Relaxed structures: Hf2MoIn

In Hf2MoIn, every In atom was replaced by Cd or Pb. Each began in the structure of Hf2MoIn, and the atoms and the lattice relaxed within its symmetry.

Hf2MoIn (P4/mmm), relaxed in PBEsol (VASP):
{"group": "P4/mmm", "cell": {"a": 3.412, "c": 6.663}, "sites": [["Hf", "2g", 0, 0, 0.2242], ["In", "1d", 0.5, 0.5, 0.5], ["Mo", "1c", 0.5, 0.5, 0]]}

Hf2MoIn (P4/mmm), relaxed in LDA (GPAW):
{"group": "P4/mmm", "cell": {"a": 3.386, "c": 6.57}, "sites": [["Hf", "2g", 0, 0, 0.2255], ["In", "1d", 0.5, 0.5, 0.5], ["Mo", "1c", 0.5, 0.5, 0]]}

Hf2MoIn (P4/mmm), relaxed in OFR2 (VASP):
{"group": "P4/mmm", "cell": {"a": 3.424, "c": 6.648}, "sites": [["Hf", "2g", 0, 0, 0.2248], ["In", "1d", 0.5, 0.5, 0.5], ["Mo", "1c", 0.5, 0.5, 0]]}

Hf2MoIn (P4/mmm), relaxed in revTPSS (VASP):
{"group": "P4/mmm", "cell": {"a": 3.423, "c": 6.642}, "sites": [["Hf", "2g", 0, 0, 0.2251], ["In", "1d", 0.5, 0.5, 0.5], ["Mo", "1c", 0.5, 0.5, 0]]}

Hf2MoCd (P4/mmm), relaxed in OFR2 (VASP):
{"group": "P4/mmm", "cell": {"a": 3.376, "c": 6.78}, "sites": [["Cd", "1d", 0.5, 0.5, 0.5], ["Hf", "2g", 0, 0, 0.2225], ["Mo", "1c", 0.5, 0.5, 0]]}

Hf2MoCd (P4/mmm), relaxed in revTPSS (VASP):
{"group": "P4/mmm", "cell": {"a": 3.379, "c": 6.767}, "sites": [["Cd", "1d", 0.5, 0.5, 0.5], ["Hf", "2g", 0, 0, 0.2229], ["Mo", "1c", 0.5, 0.5, 0]]}

Hf2MoPb (P4/mmm), relaxed in PBEsol (VASP):
{"group": "P4/mmm", "cell": {"a": 3.482, "c": 6.572}, "sites": [["Hf", "2g", 0, 0, 0.224], ["Mo", "1c", 0.5, 0.5, 0], ["Pb", "1d", 0.5, 0.5, 0.5]]}

Hf2MoPb (P4/mmm), relaxed in LDA (GPAW):
{"group": "P4/mmm", "cell": {"a": 3.462, "c": 6.461}, "sites": [["Hf", "2g", 0, 0, 0.226], ["Mo", "1c", 0.5, 0.5, 0], ["Pb", "1d", 0.5, 0.5, 0.5]]}

Hf2MoPb (P4/mmm), relaxed in OFR2 (VASP):
{"group": "P4/mmm", "cell": {"a": 3.505, "c": 6.493}, "sites": [["Hf", "2g", 0, 0, 0.2269], ["Mo", "1c", 0.5, 0.5, 0], ["Pb", "1d", 0.5, 0.5, 0.5]]}

Hf2MoPb (P4/mmm), relaxed in revTPSS (VASP):
{"group": "P4/mmm", "cell": {"a": 3.499, "c": 6.527}, "sites": [["Hf", "2g", 0, 0, 0.2259], ["Mo", "1c", 0.5, 0.5, 0], ["Pb", "1d", 0.5, 0.5, 0.5]]}

Hf2MoCd (P4/mmm), held on the lattice of Hf2MoIn, relaxed in r2SCAN (VASP):
{"group": "P4/mmm", "cell": {"a": 3.447, "c": 6.697}, "sites": [["Cd", "1d", 0.5, 0.5, 0.5], ["Hf", "2g", 0, 0, 0.2237], ["Mo", "1c", 0.5, 0.5, 0]]}

Hf2MoCd (P4/mmm), held on the lattice of Hf2MoIn, relaxed in PBEsol (VASP):
{"group": "P4/mmm", "cell": {"a": 3.412, "c": 6.663}, "sites": [["Cd", "1d", 0.5, 0.5, 0.5], ["Hf", "2g", 0, 0, 0.2238], ["Mo", "1c", 0.5, 0.5, 0]]}

Hf2MoCd (P4/mmm), held on the lattice of Hf2MoIn, relaxed in LDA (GPAW):
{"group": "P4/mmm", "cell": {"a": 3.386, "c": 6.57}, "sites": [["Cd", "1d", 0.5, 0.5, 0.5], ["Hf", "2g", 0, 0, 0.2254], ["Mo", "1c", 0.5, 0.5, 0]]}

Hf2MoCd (P4/mmm), held on the lattice of Hf2MoIn, relaxed in OFR2 (VASP):
{"group": "P4/mmm", "cell": {"a": 3.424, "c": 6.649}, "sites": [["Cd", "1d", 0.5, 0.5, 0.5], ["Hf", "2g", 0, 0, 0.2244], ["Mo", "1c", 0.5, 0.5, 0]]}

Hf2MoCd (P4/mmm), held on the lattice of Hf2MoIn, relaxed in revTPSS (VASP):
{"group": "P4/mmm", "cell": {"a": 3.423, "c": 6.643}, "sites": [["Cd", "1d", 0.5, 0.5, 0.5], ["Hf", "2g", 0, 0, 0.2248], ["Mo", "1c", 0.5, 0.5, 0]]}
